Relaxed structures: ZnP2

In ZnP2, one P atom in 16 (site 1 of 2) was replaced by As, Sn or Sb. All runs used one cell of 24 atoms, in which the atoms and the lattice relaxed.

ZnP2 (Pna21), relaxed in GAM (VASP):
{"group": "Pna2_1", "cell": {"a": 9.324, "b": 5.162, "c": 5.032}, "sites": [["P", "4a", 0.0041, 0.7324, 0.1539], ["P", "4a", 0.1271, 0.4337, 0.3395], ["Zn", "4a", 0.1476, 0.0947, 0.9986]]}

ZnP2 (Pna21), relaxed in r2SCAN+rVV10 (our DFT code):
{"group": "Pna2_1", "cell": {"a": 9.197, "b": 5.093, "c": 4.987}, "sites": [["P", "4a", 0.0036, 0.7422, 0.1563], ["P", "4a", 0.1322, 0.4301, 0.3353], ["Zn", "4a", 0.1484, 0.097, 0.0004]]}

As substituting for P (site 1 of 2) in ZnP2 (Pna21), 1 in 16, relaxed in r2SCAN (our DFT code):
24
Lattice="0.0001 5.1295 5.0279 0.0017 -5.1309 5.0293 9.2448 -0.0015 0.0016" pbc="T T T"
P 3.396 0.374 0.829
P 9.206 -1.321 1.735
P 4.556 -1.233 1.727
Zn 7.827 0.487 2.449
Zn 3.27 2.088 2.511
P 1.218 -2.221 3.335
P 5.823 -0.363 3.324
P 1.25 2.977 3.319
P 4.657 -3.894 4.242
P 0.035 -3.799 4.25
P 4.656 1.233 4.241
As 0.033 1.281 4.239
Zn 5.998 -2.065 5.012
Zn 1.431 -0.572 5.049
Zn 5.971 3.061 5.045
Zn 1.364 4.645 5.033
P 8.03 -2.91 5.845
P 3.428 0.343 5.861
P 7.986 2.226 5.92
P 9.219 -1.318 6.752
P 4.625 -1.237 6.759
Zn 3.251 2.055 7.538
Zn 7.878 0.494 7.566
P 5.849 -0.363 8.389

As substituting for P (site 1 of 2) in ZnP2 (Pna21), 1 in 16, relaxed in PBEsol (our DFT code):
24
Lattice="0.0005 5.0997 4.9941 0.0014 -5.1013 4.9957 9.206 -0.0009 0.0018" pbc="T T T"
P 3.375 0.38 0.827
P 9.166 -1.301 1.72
P 4.534 -1.236 1.712
Zn 7.786 0.486 2.429
Zn 3.251 2.076 2.493
P 1.218 -2.204 3.314
P 5.804 -0.366 3.305
P 1.252 2.967 3.3
P 4.638 -3.86 4.211
P 0.035 -3.788 4.219
P 4.637 1.237 4.209
As 0.035 1.26 4.207
Zn 5.977 -2.051 4.977
Zn 1.435 -0.575 5.016
Zn 5.95 3.045 5.012
Zn 1.364 4.618 5
P 7.99 -2.897 5.809
P 3.409 0.347 5.826
P 7.945 2.208 5.885
P 9.179 -1.298 6.704
P 4.606 -1.241 6.712
Zn 7.84 0.491 7.516
Zn 3.232 2.041 7.486
P 5.832 -0.367 8.338

As substituting for P (site 1 of 2) in ZnP2 (Pna21), 1 in 16, relaxed in GAM (VASP):
24
Lattice="-0.0003 5.1867 5.0585 0.0039 -5.1875 5.0593 9.3507 -0.0038 0.0033" pbc="T T T"
P 3.478 0.359 0.815
P 9.307 -1.379 1.765
P 4.6 -1.201 1.751
Zn 7.912 0.486 2.46
Zn 3.311 2.119 2.536
P 1.188 -2.266 3.333
P 5.843 -0.35 3.323
P 1.224 3.003 3.314
P 4.716 -3.986 4.282
P 0.041 -3.794 4.287
P 4.714 1.197 4.28
As 0.04 1.337 4.279
Zn 6.064 -2.095 5.05
Zn 1.459 -0.592 5.087
Zn 6.032 3.087 5.09
Zn 1.375 4.706 5.068
P 8.17 -2.922 5.86
P 3.517 0.323 5.878
P 8.115 2.274 5.95
P 9.323 -1.376 6.802
P 4.68 -1.208 6.816
Zn 7.972 0.495 7.622
Zn 3.294 2.08 7.589
P 5.874 -0.35 8.423

As substituting for P (site 1 of 2) in ZnP2 (Pna21), 1 in 16, relaxed in r2SCAN+rVV10 (our DFT code):
24
Lattice="0.0004 5.1121 5.0081 0.0016 -5.1135 5.0096 9.2146 -0.0011 0.0018" pbc="T T T"
P 3.381 0.375 0.827
P 9.176 -1.312 1.729
P 4.54 -1.233 1.72
Zn 7.798 0.488 2.438
Zn 3.256 2.08 2.5
P 1.217 -2.214 3.322
P 5.807 -0.362 3.312
P 1.249 2.968 3.308
P 4.642 -3.876 4.226
P 0.035 -3.791 4.233
P 4.641 1.233 4.224
As 0.034 1.272 4.222
Zn 5.981 -2.056 4.991
Zn 1.431 -0.573 5.027
Zn 5.954 3.052 5.025
Zn 1.363 4.628 5.013
P 8.001 -2.9 5.824
P 3.414 0.343 5.839
P 7.956 2.218 5.898
P 9.189 -1.308 6.726
P 4.611 -1.238 6.733
Zn 7.85 0.493 7.536
Zn 3.238 2.045 7.507
P 5.834 -0.363 8.358

Sn substituting for P (site 1 of 2) in ZnP2 (Pna21), 1 in 16, spin-polarized, relaxed in r2SCAN (our DFT code):
24
Lattice="-0.0109 5.172 5.0622 0.0002 -5.1417 5.0313 9.3254 -0.0099 -0.0097" pbc="T T T"
P 3.411 0.425 0.829
P 9.289 -1.319 1.747
P 4.514 -1.217 1.722
Zn 7.805 0.448 2.327
Zn 3.337 2.156 2.502
P 1.225 -2.283 3.323
P 5.833 -0.362 3.29
P 1.366 3.122 3.314
P 4.7 -3.903 4.224
P 4.694 1.245 4.237
P 0.017 -3.818 4.28
Sn 0.016 1.255 4.302
Zn 6.064 -2.057 4.981
Zn 1.549 -0.723 5.067
Zn 5.945 3.096 5.108
Zn 1.371 4.709 5.078
P 8.102 -2.895 5.832
P 3.49 0.328 5.861
P 7.926 2.307 6.074
P 0.001 -1.277 6.769
P 4.735 -1.221 6.759
Zn 3.256 2.046 7.54
Zn 7.923 0.511 7.636
P 5.892 -0.35 8.442

Sn substituting for P (site 1 of 2) in ZnP2 (Pna21), 1 in 16, spin-polarized, relaxed in PBEsol (our DFT code):
24
Lattice="-0.011 5.1355 5.0234 -0.0011 -5.1065 4.9939 9.2915 -0.0089 -0.0109" pbc="T T T"
P 3.392 0.43 0.824
P 9.256 -1.295 1.732
P 4.493 -1.22 1.706
Zn 7.761 0.45 2.296
Zn 3.319 2.142 2.479
P 1.228 -2.266 3.3
P 5.816 -0.364 3.266
P 1.364 3.1 3.293
P 4.683 -3.862 4.189
P 0.016 -3.805 4.248
P 4.677 1.251 4.2
Sn 0.012 1.226 4.269
Zn 6.046 -2.04 4.939
Zn 1.56 -0.732 5.035
Zn 1.374 4.672 5.042
Zn 5.928 3.079 5.069
P 8.064 -2.874 5.787
P 3.473 0.333 5.819
P 7.89 2.289 6.034
P 0 -1.254 6.716
P 4.718 -1.223 6.704
Zn 3.236 2.03 7.481
Zn 7.889 0.507 7.577
P 5.877 -0.352 8.382

Sn substituting for P (site 1 of 2) in ZnP2 (Pna21), 1 in 16, spin-polarized, relaxed in GAM (VASP):
24
Lattice="-0.012 5.2392 5.1028 0.0001 -5.2073 5.0706 9.428 -0.0109 -0.0108" pbc="T T T"
P 3.494 0.401 0.81
P 4.564 -1.19 1.749
P 9.387 -1.377 1.775
Zn 7.889 0.432 2.342
Zn 3.376 2.186 2.528
P 1.191 -2.325 3.329
P 5.847 -0.351 3.3
P 1.344 3.164 3.299
P 4.755 -4.004 4.275
P 0.024 -3.815 4.325
P 4.748 1.209 4.285
Sn 0.023 1.325 4.353
Zn 6.13 -2.087 5.037
Zn 1.566 -0.745 5.11
Zn 1.383 4.772 5.103
Zn 6.006 3.132 5.154
P 8.241 -2.918 5.866
P 3.575 0.308 5.888
P 8.046 2.365 6.124
P -0.006 -1.339 6.828
P 4.78 -1.191 6.829
Zn 3.298 2.078 7.61
Zn 8.004 0.535 7.706
P 5.91 -0.333 8.487

Sn substituting for P (site 1 of 2) in ZnP2 (Pna21), 1 in 16, spin-polarized, relaxed in r2SCAN+rVV10 (our DFT code):
24
Lattice="-0.0105 5.1524 5.0406 0.0003 -5.1222 5.0098 9.2973 -0.0097 -0.0092" pbc="T T T"
P 3.396 0.427 0.827
P 9.261 -1.309 1.742
P 4.496 -1.217 1.715
Zn 7.776 0.451 2.313
Zn 3.324 2.147 2.491
P 1.225 -2.276 3.308
P 5.817 -0.361 3.275
P 1.366 3.111 3.304
P 4.687 -3.882 4.205
P 4.681 1.245 4.219
P 0.016 -3.808 4.263
Sn 0.015 1.244 4.284
Zn 6.05 -2.047 4.956
Zn 1.552 -0.726 5.043
Zn 5.928 3.086 5.086
Zn 1.37 4.69 5.06
P 8.075 -2.88 5.808
P 3.479 0.326 5.837
P 7.898 2.299 6.051
P 0.003 -1.265 6.741
P 4.724 -1.221 6.73
Zn 3.242 2.035 7.505
Zn 7.898 0.508 7.603
P 5.879 -0.35 8.409

Sb substituting for P (site 1 of 2) in ZnP2 (Pna21), 1 in 16, relaxed in r2SCAN (our DFT code):
24
Lattice="0.0027 5.17 5.0668 0.0058 -5.1715 5.0683 9.2795 -0.0029 0.0078" pbc="T T T"
P 3.398 0.405 0.843
P 4.511 -1.236 1.74
P 9.23 -1.318 1.771
Zn 7.784 0.479 2.385
Zn 3.32 2.136 2.528
P 1.222 -2.268 3.349
P 5.816 -0.379 3.319
P 1.32 3.119 3.301
P 4.68 -3.932 4.272
P 0.036 -3.824 4.294
P 4.675 1.225 4.275
Sb 0.042 1.262 4.277
Zn 6.034 -2.078 5.022
Zn 1.533 -0.687 5.096
Zn 5.949 3.081 5.117
Zn 1.362 4.711 5.094
P 8.068 -2.917 5.879
P 3.482 0.309 5.915
P 7.94 2.28 6.088
P 4.711 -1.25 6.814
P 9.272 -1.309 6.781
Zn 3.261 2.037 7.585
Zn 7.916 0.484 7.671
P 5.886 -0.38 8.488

Sb substituting for P (site 1 of 2) in ZnP2 (Pna21), 1 in 16, relaxed in PBEsol (our DFT code):
24
Lattice="0.0034 5.1382 5.0299 0.0045 -5.1399 5.0316 9.2392 -0.001 0.0072" pbc="T T T"
P 3.377 0.411 0.841
P 4.489 -1.238 1.726
P 9.188 -1.297 1.754
Zn 7.74 0.479 2.358
Zn 3.301 2.124 2.509
P 1.221 -2.251 3.325
P 5.797 -0.381 3.299
P 1.322 3.107 3.281
P 4.659 -3.895 4.238
Sb 0.045 1.241 4.242
P 4.656 1.231 4.241
P 0.036 -3.813 4.261
Zn 6.01 -2.062 4.983
Zn 1.538 -0.694 5.06
Zn 5.928 3.066 5.08
Zn 1.363 4.681 5.06
P 8.024 -2.9 5.838
P 3.46 0.315 5.875
P 7.899 2.262 6.048
P 9.229 -1.287 6.727
P 4.689 -1.252 6.763
Zn 3.242 2.024 7.529
Zn 7.877 0.482 7.616
P 5.867 -0.382 8.431

Sb substituting for P (site 1 of 2) in ZnP2 (Pna21), 1 in 16, relaxed in GAM (VASP):
24
Lattice="0.0005 5.2277 5.0974 0.0073 -5.2277 5.0974 9.3913 -0.0062 0.0071" pbc="T T T"
P 3.485 0.38 0.82
P 9.344 -1.376 1.803
P 4.566 -1.207 1.762
Zn 7.88 0.472 2.413
Zn 3.362 2.16 2.546
P 5.838 -0.367 3.321
P 1.291 3.134 3.288
P 1.194 -2.308 3.352
P 4.74 -4.026 4.311
P 0.042 -3.819 4.33
P 4.736 1.188 4.311
Sb 0.046 1.317 4.321
Zn 6.104 -2.109 5.067
Zn 1.551 -0.692 5.137
Zn 1.374 4.765 5.117
Zn 6.016 3.113 5.153
P 8.213 -2.935 5.897
P 3.57 0.292 5.928
P 8.077 2.333 6.111
P 9.376 -1.37 6.828
P 4.759 -1.22 6.869
Zn 3.302 2.064 7.636
Zn 8.006 0.499 7.72
P 5.909 -0.361 8.513

Sb substituting for P (site 1 of 2) in ZnP2 (Pna21), 1 in 16, relaxed in r2SCAN+rVV10 (our DFT code):
24
Lattice="0.0037 5.1521 5.0462 0.0059 -5.1536 5.0477 9.2473 -0.0021 0.0088" pbc="T T T"
P 3.382 0.407 0.842
P 4.492 -1.235 1.734
P 9.196 -1.309 1.765
Zn 7.753 0.482 2.372
Zn 3.307 2.128 2.518
P 1.22 -2.261 3.334
P 5.799 -0.378 3.306
P 1.32 3.111 3.29
P 4.664 -3.913 4.255
P 0.036 -3.816 4.277
P 4.66 1.225 4.259
Sb 0.043 1.254 4.259
Zn 6.017 -2.068 4.999
Zn 1.535 -0.689 5.072
Zn 5.931 3.072 5.096
Zn 1.36 4.694 5.075
P 8.037 -2.905 5.857
P 3.468 0.307 5.893
P 7.908 2.271 6.067
P 4.698 -1.251 6.788
P 9.241 -1.298 6.753
Zn 7.887 0.482 7.641
Zn 3.247 2.026 7.553
P 5.871 -0.38 8.457
